Relaxed structures from a DFT study of P on O's site in TiO2 (P42/mnm)

They can include metastable forms and reference structures, such as a clean host or a free molecule. Learned potentials proposed many of the starting structures, and made any amorphous part.

A periodic cell (O127PTi64, charge +5), relaxed in r2SCAN:
192
Lattice="-9.1927 -9.1927 0 9.1927 -9.1927 0 0 -9.1927 11.8124" pbc="T T T"
O -1.46 -15.12 0.015
O -3.205 -12.405 0.003
O 6.004 -12.33 0.013
O -5.975 -10.66 0.007
O -1.392 -10.615 0.003
O 3.174 -10.572 0.007
Ti -4.581 -9.353 0.033
Ti -0.022 -9.194 0.018
O 1.369 -7.789 0.005
O -1.412 -5.999 0.02
Ti 4.567 -4.593 0.025
Ti -0.03 -13.72 0.072
Ti 4.596 -13.557 0.068
Ti -0.046 -0.201 0.068
O -0.817 -17.439 1.42
O 0.925 -14.732 1.415
O -5.571 -8.324 1.427
O -0.975 -8.299 1.448
Ti -2.242 -16.097 1.46
O -3.728 -14.706 1.472
O -5.515 -12.903 1.484
O -0.895 -12.895 1.496
O 3.67 -12.846 1.513
Ti -6.886 -11.544 1.511
Ti -2.309 -11.501 1.468
Ti 2.267 -11.428 1.482
O -3.675 -10.078 1.5
O 0.871 -10.073 1.476
O 5.491 -10.082 1.476
O -8.241 -10.045 1.462
O 3.698 -8.271 1.47
Ti 2.28 -6.884 1.472
Ti -2.403 -6.847 1.489
O 0.882 -5.479 1.474
O -3.693 -5.411 1.481
O -0.922 -3.669 1.469
Ti 2.433 -15.967 1.572
Ti 6.902 -11.445 1.565
O -3.19 -16.987 2.948
O 1.426 -16.944 2.921
Ti -4.588 -13.825 2.941
O -3.207 -12.393 2.943
O 1.386 -12.394 2.944
O -6.005 -10.597 2.947
O -1.403 -10.59 2.944
O 3.176 -10.573 2.947
Ti -0.05 -9.153 2.922
Ti 4.607 -9.174 2.934
O -3.257 -7.763 2.94
O -1.438 -5.992 2.924
Ti -0.043 -4.587 2.927
Ti 0.056 -18.319 2.994
O -1.401 -15.188 2.951
O 3.226 -15.164 2.961
Ti 0.02 -13.805 3.005
Ti 4.635 -13.713 3
O -7.826 -12.375 2.954
O 5.997 -12.348 2.965
O 7.81 -10.548 2.95
Ti -4.656 -9.162 2.976
O 1.373 -7.78 2.952
O 3.181 -5.994 2.965
O 0.896 -19.241 4.428
O -0.9 -17.455 4.423
O 3.666 -17.48 4.433
Ti -2.319 -16.08 4.418
O -3.708 -14.68 4.432
O 0.889 -14.697 4.442
O 5.496 -14.667 4.426
O -5.514 -12.883 4.421
O -0.912 -12.901 4.414
O 3.689 -12.878 4.437
O 8.277 -12.889 4.432
Ti -6.909 -11.476 4.443
Ti -2.316 -11.471 4.38
Ti 2.274 -11.48 4.411
O -3.717 -10.077 4.412
O 0.886 -10.063 4.413
O 5.485 -10.076 4.437
O -0.916 -8.269 4.416
O 3.674 -8.284 4.425
Ti -2.321 -6.88 4.442
Ti 2.281 -6.895 4.411
O 0.888 -5.497 4.413
Ti 2.255 -16.112 4.511
Ti 6.905 -11.454 4.487
Ti 0.012 -9.132 5.84
O 1.373 -21.569 5.902
O -1.397 -19.775 5.917
O 3.175 -19.767 5.911
Ti 4.594 -18.383 5.92
Ti -0.07 -18.34 5.931
O -3.243 -16.964 5.91
O 1.371 -16.976 5.928
O 5.983 -16.98 5.893
O -5.996 -15.184 5.941
O -1.435 -15.187 5.929
O 3.184 -15.187 5.903
Ti -4.61 -13.756 5.859
Ti -0.049 -13.791 5.932
Ti 4.604 -13.817 5.913
O -3.207 -12.357 5.897
O 1.375 -12.388 5.894
O 5.99 -12.384 5.906
O -1.393 -10.569 5.883
O 3.187 -10.601 5.904
Ti 4.543 -9.175 5.875
O 1.401 -7.767 5.944
O -1.4 -6.003 5.904
Ti 0.018 -4.62 5.857
O -5.53 -12.846 7.347
Ti 2.31 -11.557 7.339
Ti -2.29 -11.445 7.288
O -0.909 -22.086 7.36
Ti -2.318 -20.7 7.405
Ti 2.237 -20.634 7.377
O -3.673 -19.278 7.36
O 0.869 -19.262 7.377
O -5.547 -17.524 7.413
O -0.97 -17.491 7.406
O 3.697 -17.466 7.391
Ti -6.842 -16.052 7.384
Ti 2.296 -16.072 7.428
Ti 6.909 -16.112 7.394
Ti -2.424 -16.03 7.375
O -8.268 -14.679 7.406
O 0.884 -14.673 7.386
O 5.468 -14.705 7.386
O -3.692 -14.605 7.374
O -0.916 -12.861 7.385
O 3.684 -12.904 7.375
O -3.7 -10.079 7.38
O 0.927 -10.084 7.355
O -0.891 -8.307 7.387
Ti 0.012 -9.354 8.739
Ti -0.056 -22.934 8.776
O 3.17 -19.765 8.849
Ti -4.59 -18.537 8.816
Ti -0.024 -18.385 8.836
O -1.413 -15.19 8.835
O 7.748 -15.143 8.831
Ti 4.571 -13.783 8.844
Ti -4.628 -13.572 8.789
O -3.189 -12.34 8.834
O 3.209 -10.652 8.842
O -3.205 -21.599 8.857
O 1.388 -21.595 8.87
O -1.392 -19.808 8.856
Ti 4.576 -18.381 8.864
O 1.371 -16.981 8.863
O 6.038 -17.016 8.893
O -5.827 -15.194 8.874
O 3.175 -15.177 8.872
Ti 0 -13.763 8.859
O 1.367 -12.376 8.857
O -1.411 -10.544 8.884
O -7.882 -16.914 8.966
O -3.415 -16.852 8.974
O 0.75 -24.095 10.336
O -0.862 -22.09 10.332
O 3.701 -22.017 10.335
Ti -2.264 -20.719 10.343
Ti 2.245 -20.639 10.331
O -3.65 -19.312 10.333
O 0.876 -19.27 10.336
O 5.47 -19.299 10.336
O -5.578 -17.706 10.337
O -0.946 -17.502 10.335
O 3.693 -17.468 10.338
Ti -2.128 -16.059 10.333
Ti 6.795 -15.988 10.338
O 0.868 -14.682 10.335
O 5.46 -14.684 10.335
O -3.69 -14.604 10.34
O -0.935 -12.875 10.335
O 3.672 -12.897 10.333
Ti -2.343 -11.502 10.303
Ti 2.299 -11.524 10.334
O 0.902 -10.058 10.342
O 8.586 -17.178 10.367
P -8.296 -16.46 10.434
Ti 2.269 -16.09 10.353
Ti -5.021 -15.98 10.35
O -3.423 -16.85 11.688
O 1.392 -21.597 11.801
O 7.77 -19.745 11.795
Ti 4.587 -18.372 11.806
O 6.05 -17.019 11.778
O -5.853 -15.2 11.803
O 3.172 -15.178 11.81
Ti -0.004 -13.762 11.808
O 1.364 -12.374 11.811

A periodic cell (O127PTi64, charge +7), relaxed in r2SCAN:
192
Lattice="-9.1927 -9.1927 0 9.1927 -9.1927 0 0 -9.1927 11.8124" pbc="T T T"
Ti -4.626 -13.752 0.034
O 5.996 -12.348 0.015
O 3.177 -10.58 0.014
Ti -4.584 -9.346 0.03
Ti -0.025 -9.176 0.002
O 6.02 -7.844 0.032
O -1.425 -6.004 0.006
Ti -0.023 -13.745 0.088
Ti 4.581 -13.571 0.059
Ti -0.072 -0.238 0.062
O -0.788 -17.43 1.398
O 0.931 -14.742 1.42
O -8.236 -10.045 1.442
O -5.566 -8.318 1.427
O -0.972 -8.305 1.436
Ti -2.447 -6.866 1.434
Ti 2.298 -6.882 1.444
Ti -2.192 -16.062 1.516
O -3.709 -14.696 1.461
O -5.515 -12.901 1.48
O -0.887 -12.908 1.482
O 3.667 -12.858 1.512
Ti -6.875 -11.525 1.485
Ti -2.311 -11.507 1.457
Ti 2.235 -11.459 1.513
O -3.671 -10.079 1.486
O 0.876 -10.081 1.458
O 5.49 -10.095 1.469
O 3.695 -8.284 1.467
O 0.887 -5.477 1.463
O -3.699 -5.423 1.477
O -0.919 -3.672 1.458
Ti 2.472 -15.934 1.625
Ti 6.906 -11.453 1.567
O -3.176 -16.988 2.941
O 1.449 -16.94 2.928
Ti -4.568 -13.83 2.934
O -7.827 -12.369 2.937
O -3.2 -12.396 2.929
O 1.392 -12.402 2.948
O -6.005 -10.594 2.931
O -1.394 -10.6 2.927
O 3.182 -10.59 2.935
O 7.819 -10.548 2.937
Ti -0.047 -9.164 2.896
Ti 4.628 -9.181 2.922
O -3.242 -7.761 2.937
O 1.371 -7.782 2.928
O -1.423 -5.992 2.897
O 3.189 -5.999 2.945
Ti -0.038 -4.574 2.906
Ti 0.078 -18.312 2.994
O -1.386 -15.185 2.966
O 3.253 -15.148 3.005
Ti 0.029 -13.802 3.024
Ti 4.644 -13.688 3.002
O 6.008 -12.347 2.962
Ti -4.652 -9.169 2.973
O 0.902 -19.236 4.42
O 3.686 -17.48 4.431
O -0.892 -17.45 4.413
O -3.7 -14.676 4.422
O 0.898 -14.704 4.441
O 5.536 -14.665 4.423
O -5.511 -12.877 4.401
O -0.903 -12.906 4.411
O 8.285 -12.895 4.428
Ti -6.925 -11.513 4.402
Ti -2.299 -11.465 4.366
Ti 2.286 -11.457 4.425
O -3.706 -10.079 4.402
O 0.9 -10.071 4.402
O 5.491 -10.074 4.431
O -0.912 -8.281 4.395
O 3.669 -8.295 4.415
Ti 2.281 -6.911 4.355
Ti -2.257 -6.842 4.354
O 0.9 -5.491 4.396
Ti -2.326 -16.099 4.45
Ti 2.262 -16.119 4.536
O 3.72 -12.885 4.453
Ti 6.948 -11.461 4.482
Ti -4.592 -13.736 5.845
Ti 4.541 -9.181 5.849
Ti 0.019 -9.117 5.82
Ti 0.057 -4.655 5.849
O 1.381 -21.539 5.895
O -1.393 -19.766 5.911
O 3.195 -19.754 5.878
Ti -0.066 -18.34 5.925
O -3.251 -16.966 5.906
O 1.383 -16.975 5.936
O -5.985 -15.175 5.885
O -1.439 -15.191 5.931
O 3.221 -15.195 5.911
Ti -0.043 -13.803 5.937
Ti 4.644 -13.838 5.894
O -3.205 -12.359 5.883
O 1.397 -12.41 5.878
O 5.998 -12.374 5.9
O -1.384 -10.591 5.862
O 3.205 -10.616 5.905
Ti -4.602 -9.209 5.904
O -3.188 -7.801 5.87
O 1.382 -7.746 5.919
O -1.359 -6.045 5.917
O -0.937 -22.078 7.331
Ti 2.292 -20.563 7.322
Ti 6.877 -16.23 7.277
Ti -6.798 -16.02 7.301
O -5.535 -12.832 7.326
Ti 2.339 -11.609 7.329
Ti -2.288 -11.444 7.267
O 0.953 -10.134 7.296
Ti -2.365 -20.665 7.392
O -3.68 -19.255 7.36
O 0.886 -19.244 7.368
O -5.571 -17.513 7.401
O -0.974 -17.488 7.4
O 3.724 -17.463 7.381
Ti 2.31 -16.063 7.437
Ti -2.433 -16.031 7.383
O 0.894 -14.675 7.387
O 5.567 -14.708 7.415
O -8.228 -14.59 7.405
O -3.708 -14.608 7.361
O -0.913 -12.872 7.374
O 3.71 -12.934 7.366
O -3.673 -10.069 7.372
O -0.921 -8.41 7.386
Ti 0.022 -22.668 8.733
Ti 0.067 -9.514 8.713
O -3.211 -21.579 8.85
O 1.423 -21.513 8.85
O -1.372 -19.819 8.848
O 3.202 -19.743 8.844
Ti -4.62 -18.527 8.816
Ti -0.018 -18.366 8.829
O -8.054 -16.87 8.783
O -5.872 -15.18 8.843
O -1.428 -15.188 8.828
Ti 4.609 -13.79 8.823
Ti -4.649 -13.568 8.771
O -3.203 -12.351 8.816
O 3.211 -10.664 8.826
Ti 4.579 -18.38 8.858
O 1.387 -16.979 8.86
O 6.079 -16.983 8.892
O 8.143 -15.37 8.92
O 3.201 -15.178 8.866
Ti -0.012 -13.76 8.855
O 1.354 -12.364 8.853
O -1.396 -10.607 8.883
O -3.438 -16.849 8.965
P 0.16 -25.265 9.635
O -0.877 -22.126 10.311
O 3.694 -22.011 10.327
Ti -2.258 -20.687 10.334
O -3.655 -19.296 10.322
O 0.891 -19.258 10.326
O 5.484 -19.297 10.335
O -5.625 -17.703 10.337
O -0.953 -17.5 10.323
O 3.72 -17.458 10.335
Ti -2.155 -16.059 10.316
Ti 2.28 -16.078 10.347
Ti -5.108 -15.967 10.324
O 0.878 -14.682 10.323
O 5.477 -14.674 10.328
O -3.733 -14.624 10.331
O -0.944 -12.894 10.331
O 3.684 -12.903 10.32
Ti 2.323 -11.554 10.326
Ti -2.381 -11.545 10.296
O 0.944 -10.015 10.344
O 0.85 -24.131 10.357
Ti 2.273 -20.598 10.363
O 8.6 -17.182 10.428
Ti 6.636 -16.072 10.455
O -3.426 -16.859 11.695
O -1.464 -24.335 11.8
O -3.205 -21.591 11.801
O 1.392 -21.601 11.775
O -5.965 -19.861 11.811
O -1.382 -19.815 11.799
O 7.768 -19.771 11.783
Ti 4.543 -18.415 11.809
O 1.378 -16.981 11.8
O -5.891 -15.208 11.807
O 3.188 -15.176 11.801
Ti 0.004 -13.781 11.797
O 1.363 -12.37 11.795

A periodic cell (O127PTi64, charge +6, atomic moments summing to 0.6 μB), relaxed in r2SCAN:
192
Lattice="-9.1927 -9.1927 0 9.1927 -9.1927 0 0 -9.1927 11.8124" pbc="T T T"
O -1.439 -15.09 0.007
Ti -4.609 -13.732 0.021
O 5.998 -12.324 0.019
O -5.964 -10.642 0.008
O 3.192 -10.556 0.004
Ti -4.569 -9.33 0.031
Ti -0.008 -9.163 0.007
O -1.406 -5.985 0.018
Ti -0.042 -13.678 0.098
Ti 4.584 -13.544 0.061
Ti -0.069 -0.251 0.088
O -0.783 -17.424 1.399
O 0.942 -14.718 1.406
O -5.562 -8.3 1.431
O -0.962 -8.282 1.445
Ti 2.315 -6.859 1.447
Ti -2.225 -16.087 1.45
O -3.708 -14.684 1.46
O -5.501 -12.887 1.482
O -0.881 -12.864 1.506
O 3.673 -12.837 1.517
Ti -6.87 -11.529 1.508
Ti -2.311 -11.473 1.468
Ti 2.269 -11.413 1.478
O -3.663 -10.056 1.497
O 0.883 -10.055 1.47
O 5.504 -10.07 1.469
O -8.232 -10.046 1.465
O 3.717 -8.252 1.46
Ti -2.399 -6.821 1.49
O 0.896 -5.458 1.469
O -3.695 -5.401 1.479
O -0.914 -3.655 1.464
Ti 2.473 -15.918 1.617
Ti 6.906 -11.442 1.577
O -3.168 -16.973 2.934
O 1.449 -16.921 2.923
O -1.378 -15.175 2.94
Ti -4.553 -13.809 2.933
O -3.192 -12.371 2.938
O 1.402 -12.377 2.945
O -5.993 -10.578 2.939
O -1.389 -10.568 2.937
O 3.191 -10.558 2.941
O 7.821 -10.531 2.943
Ti 4.619 -9.161 2.922
Ti -0.034 -9.136 2.908
O 1.387 -7.764 2.932
O -3.243 -7.747 2.942
O -1.428 -5.974 2.918
Ti -0.032 -4.565 2.914
Ti 0.084 -18.294 3.003
O 3.253 -15.133 3.002
Ti 0.04 -13.796 3.019
Ti 4.652 -13.683 2.998
O -7.811 -12.36 2.952
O 6.009 -12.333 2.971
Ti -4.648 -9.143 2.977
O 3.2 -5.976 2.952
O 0.91 -19.221 4.426
O 3.683 -17.462 4.436
O -0.883 -17.436 4.418
Ti -2.3 -16.068 4.407
O -3.683 -14.659 4.419
O 0.901 -14.687 4.443
O 5.52 -14.647 4.427
O -5.492 -12.857 4.408
O -0.897 -12.885 4.41
O 3.713 -12.858 4.441
O 8.291 -12.871 4.428
Ti -6.883 -11.476 4.437
Ti 2.289 -11.458 4.408
Ti -2.285 -11.434 4.377
O -3.702 -10.059 4.409
O 5.5 -10.058 4.428
O 0.903 -10.044 4.412
O 3.684 -8.269 4.412
O -0.901 -8.25 4.407
Ti -2.304 -6.865 4.439
Ti 2.289 -6.888 4.361
O 0.902 -5.482 4.401
Ti 2.268 -16.1 4.537
Ti 6.933 -11.427 4.486
Ti -4.567 -13.722 5.843
Ti 0.039 -9.089 5.821
Ti 0.046 -4.611 5.837
O 1.39 -21.546 5.893
O -1.387 -19.75 5.914
O 3.194 -19.747 5.904
Ti 4.616 -18.358 5.917
Ti -0.05 -18.331 5.929
O 1.385 -16.958 5.938
O 6.01 -16.964 5.901
O -3.232 -16.949 5.896
O -5.968 -15.153 5.89
O -1.426 -15.172 5.924
O 3.204 -15.169 5.908
Ti -0.045 -13.775 5.936
Ti 4.633 -13.804 5.899
O 1.392 -12.381 5.883
O 6.001 -12.36 5.9
O -3.191 -12.339 5.886
O 3.202 -10.585 5.903
O -1.383 -10.548 5.877
Ti 4.554 -9.151 5.857
O 1.417 -7.738 5.93
O -1.372 -5.994 5.908
O -0.909 -22.055 7.333
Ti -6.781 -15.982 7.311
O -5.523 -12.834 7.329
Ti 2.33 -11.559 7.325
Ti -2.286 -11.421 7.276
O 0.932 -10.099 7.324
Ti -2.337 -20.664 7.398
Ti 2.265 -20.602 7.363
O -3.669 -19.252 7.356
O 0.882 -19.242 7.372
O -5.535 -17.494 7.396
O -0.964 -17.473 7.401
O 3.718 -17.444 7.389
Ti 6.941 -16.094 7.4
Ti -2.407 -16.029 7.365
Ti 2.31 -16.046 7.438
O 0.896 -14.653 7.385
O 5.501 -14.684 7.39
O -8.247 -14.64 7.401
O -3.689 -14.591 7.36
O 3.699 -12.891 7.369
O -0.908 -12.845 7.377
O -3.68 -10.061 7.378
O -0.866 -8.313 7.408
Ti -0.061 -22.849 8.735
Ti 0.022 -9.418 8.707
O -1.381 -19.791 8.848
O 3.19 -19.744 8.843
Ti -4.597 -18.512 8.809
Ti -0.004 -18.361 8.835
O -1.412 -15.175 8.825
O 7.803 -15.146 8.85
Ti 4.587 -13.753 8.827
Ti -4.626 -13.566 8.769
O -3.19 -12.332 8.816
O 3.209 -10.629 8.832
O -3.195 -21.575 8.852
O 1.395 -21.561 8.86
Ti 4.589 -18.35 8.861
O 1.387 -16.963 8.861
O 6.069 -16.995 8.899
O -7.879 -16.907 8.87
O -5.822 -15.185 8.866
O 3.192 -15.154 8.871
Ti 0.005 -13.745 8.857
O 1.364 -12.344 8.861
O -1.402 -10.56 8.889
O -3.418 -16.833 8.971
P -8.348 -16.369 10.218
O 0.827 -24.052 10.319
O -0.851 -22.078 10.327
O 3.702 -22.007 10.326
Ti -2.24 -20.676 10.337
Ti 2.259 -20.619 10.325
O -3.648 -19.289 10.325
O 5.482 -19.289 10.329
O 0.889 -19.248 10.329
O -5.598 -17.687 10.339
O -0.936 -17.484 10.329
O 3.714 -17.446 10.334
Ti 2.291 -16.066 10.349
Ti -5.011 -15.969 10.346
Ti -2.121 -16.04 10.327
Ti 6.774 -15.935 10.344
O 0.882 -14.665 10.33
O 5.462 -14.656 10.331
O -3.687 -14.586 10.337
O -0.939 -12.871 10.334
O 3.684 -12.871 10.326
Ti -2.369 -11.534 10.3
Ti 2.316 -11.504 10.332
O 8.669 -17.129 10.432
O 0.931 -9.994 10.352
O -3.426 -16.833 11.68
O -3.193 -21.573 11.811
O 1.403 -21.572 11.796
O -1.38 -19.789 11.809
O 7.761 -19.764 11.79
Ti 4.602 -18.37 11.794
O 1.386 -16.963 11.811
O 6.079 -17.004 11.773
O -5.866 -15.202 11.793
O 3.188 -15.152 11.802
Ti 0.015 -13.756 11.802
O 1.367 -12.347 11.8

A periodic cell (O51PTi26, charge +5), relaxed in r2SCAN:
78
Lattice="9.1927 0 -2.9531 0 4.5963 -8.8593 4.5963 9.1927 0" pbc="T T T"
P 9.295 6.803 -11.268
O 8.46 5.734 -10.403
O 9.978 7.984 -10.431
O 8.307 10.047 -10.34
Ti 11.465 11.464 -10.268
O 10.098 12.883 -10.343
Ti 6.626 6.91 -10.245
Ti 4.583 4.539 -8.866
O 3.15 7.739 -8.856
O 7.736 7.797 -8.871
O 10.606 10.536 -8.874
O 5.983 10.613 -8.865
O 7.834 12.345 -8.88
O 12.406 12.411 -8.897
Ti 9.346 4.588 -8.795
O 5.996 5.949 -8.838
Ti 9.085 9.184 -8.764
Ti 4.613 9.265 -8.827
O 5.522 3.664 -7.389
O 0.958 3.757 -7.43
O 3.719 5.447 -7.388
O 8.341 5.482 -7.416
Ti 6.967 6.855 -7.358
O 5.47 8.272 -7.392
O 10.066 8.252 -7.405
O 3.697 10.081 -7.381
O 8.289 10.069 -7.38
O 12.923 10.125 -7.398
Ti 6.951 11.542 -7.395
Ti 11.522 11.507 -7.434
Ti 11.455 6.859 -7.33
Ti 2.652 6.939 -7.236
O 7.806 3.15 -5.899
O 3.237 3.174 -5.911
Ti 4.699 4.527 -5.877
Ti 9.153 4.476 -5.909
O 1.499 5.983 -5.947
O 6.004 5.992 -5.913
O 10.601 5.979 -5.902
O 7.798 7.787 -5.912
Ti 9.232 9.107 -5.864
Ti 4.688 9.233 -5.941
O 10.605 10.546 -5.926
O 6.013 10.619 -5.939
O 3.251 7.841 -5.822
Ti 2.358 2.205 -4.487
Ti 6.803 2.172 -4.49
O 3.73 5.485 -4.458
O 8.27 5.5 -4.492
Ti 11.501 6.879 -4.492
Ti 6.817 6.964 -4.452
O 0.937 3.693 -4.444
O 5.566 3.688 -4.394
O 10.105 3.72 -4.405
O 5.527 8.337 -4.42
O 10.101 8.278 -4.407
O 12.903 10.039 -4.389
O 8.303 10.065 -4.435
Ti 9.187 4.89 -3.057
O 3.239 3.216 -3.002
Ti 4.593 4.712 -2.98
O 6.009 6.002 -2.956
O 7.83 7.749 -2.959
O 3.198 7.786 -2.951
Ti 4.58 9.303 -2.996
O 1.409 1.447 -2.934
O 6.001 1.397 -2.936
O 8.042 3.053 -2.938
O 10.614 5.995 -2.941
O 12.384 7.741 -2.942
Ti 9.161 9.151 -2.913
Ti 2.418 2.442 -1.613
O 5.471 3.716 -1.488
O 3.684 5.485 -1.473
Ti 6.931 6.854 -1.497
O 5.565 8.302 -1.52
O 3.66 0.889 -1.447
Ti 4.573 8.857 -0.105

A periodic cell (O51PTi26, charge +7), relaxed in r2SCAN:
78
Lattice="9.1927 0 -2.9531 0 4.5963 -8.8593 4.5963 9.1927 0" pbc="T T T"
P 9.117 6.709 -11.194
O 9.9 7.894 -10.53
O 8.27 9.986 -10.404
O 10.089 12.922 -10.389
O 8.346 5.728 -10.322
Ti 6.508 6.899 -10.253
Ti 11.422 11.545 -10.294
Ti 4.593 4.466 -8.89
O 10.627 6.037 -8.901
O 3.122 7.782 -8.882
O 7.705 7.804 -8.929
Ti 4.434 9.17 -8.905
O 10.569 10.56 -8.922
O 5.758 10.982 -8.907
O 7.823 12.334 -8.923
O 12.381 12.431 -8.898
Ti 4.941 12.777 -8.903
Ti 9.22 4.589 -8.781
O 5.92 5.987 -8.828
Ti 9.081 9.186 -8.805
O 5.484 8.373 -7.486
O 12.917 10.114 -7.457
O 5.5 3.676 -7.394
O 3.672 5.437 -7.436
O 8.29 5.499 -7.383
Ti 6.954 6.923 -7.41
Ti 11.399 6.876 -7.389
O 10.046 8.299 -7.441
O 3.66 10.144 -7.441
O 8.25 10.05 -7.431
Ti 11.542 11.413 -7.424
Ti 2.584 6.914 -7.264
Ti 7.053 11.548 -7.335
O 1.065 3.765 -7.237
Ti 4.66 9.325 -6.077
Ti 4.646 4.643 -5.983
O 5.973 6.019 -5.963
O 6.026 10.63 -5.956
O 7.809 3.092 -5.874
O 3.269 3.184 -5.885
Ti 9.145 4.467 -5.937
O 10.569 6.042 -5.921
O 7.796 7.787 -5.936
O 3.225 7.852 -5.91
O 12.369 7.902 -5.911
Ti 9.197 9.122 -5.882
O 10.597 10.549 -5.927
O 5.533 8.299 -4.561
Ti 2.322 2.271 -4.474
Ti 6.585 2.391 -4.511
O 0.912 3.722 -4.452
O 3.669 5.545 -4.485
O 8.243 5.452 -4.488
Ti 6.881 6.86 -4.507
Ti 11.44 6.987 -4.53
O 8.27 10.085 -4.462
O 5.472 3.766 -4.422
O 10.119 3.753 -4.44
O 10.058 8.315 -4.429
Ti 4.704 9.091 -3.213
O 8.015 2.905 -3.074
Ti 9.271 4.845 -3.101
O 5.97 1.412 -2.991
O 1.331 1.453 -2.993
O 3.187 3.2 -2.969
Ti 4.455 4.771 -2.991
O 5.964 6.01 -3.014
O 10.594 6.05 -2.97
O 7.827 7.737 -3.014
O 12.375 7.884 -2.991
Ti 9.085 9.209 -2.951
O 5.615 8.352 -1.717
Ti 2.305 2.315 -1.615
Ti 6.977 6.786 -1.597
O 3.637 0.897 -1.471
O 5.453 3.803 -1.512
O 3.626 5.555 -1.506
O 0.96 1.313 -0.157
